Tetragonal Fe6Co3PdNi2 from first principles

Fe6Co3PdNi2 was modelled from Fe6Pt3PdNi2 (P4/mmm; itself made from NiFe by substitution) by replacing Pt by Co.

How was it computed?
The DFT code relaxed the cell in PBEsol, with the DFT code's soft PAW datasets, plane waves to 420 eV, Gaussian smearing of 0.1 eV. That geometry also served for the hybrid HSE06. A copy was also relaxed with the machine-learned potential SevenNet-0.

Computing times, on virtual CPUs of a shared Intel Xeon server
Method | k-points | One run
PBEsol | 12×12×2 | 3.8 min on 2 CPUs
HSE06 | 11×11×2 | 2.5 min on 16 CPUs
SevenNet-0 | n/a | under 1 s on 1 CPU
One run is the wall time to compute the 12-atom cell from scratch, at fixed geometry with those k-points, plus any analysis of its bands, orbitals and charges, which differs between methods.

HSE06 tends to make a metal's bands too wide and its moments too large, so a GGA is often nearer to measurement. The density of states is a broadened average over interpolated bands, and can be 20% or more from the value at the Fermi level itself. The spins were started parallel, and another order may lie lower.

Where are the atoms?
The crystal is tetragonal, P4/mmm (No. 123), with a = 2.638 Å, c = 19.541 Å. Its sites are Fe 2g (0, 0, 0.2542), 2g (0, 0, 0.0965), 2g (0, 0, 0.4212); Ni 2h (1/2, 1/2, 0.3376); Pd 1c (1/2, 1/2, 0); Co 2h (1/2, 1/2, 0.1762), 1d (1/2, 1/2, 1/2).

What does the calculation predict?
Formation energy (eV/atom): PBEsol gives 0.022, SevenNet-0 gives −0.034
Spin moment per atom (μB): PBEsol gives 1.88, HSE06 gives 2.17
Volume per atom (Å³): PBEsol gives 11.33, SevenNet-0 gives 11.77
Bulk modulus (GPa): PBEsol gives 203, SevenNet-0 gives 120
Density of states within 0.4 eV of E_F (states/eV per atom): PBEsol gives 0.98, HSE06 gives 0.28
Shear modulus (GPa): PBEsol gives 69, SevenNet-0 gives 44
Debye temperature from elasticity (K): PBEsol gives 413, SevenNet-0 gives 333
Highest phonon at Γ (cm⁻¹): PBEsol gives 268, SevenNet-0 gives 270

It has no band gap in PBEsol, and the states at the Fermi level are mainly Fe d and Co d. It has none in HSE06 either.

What is known of its stability?
At 0 K, PBEsol finds no imaginary vibration at the zone centre. In PBEsol it is unstable against its elements.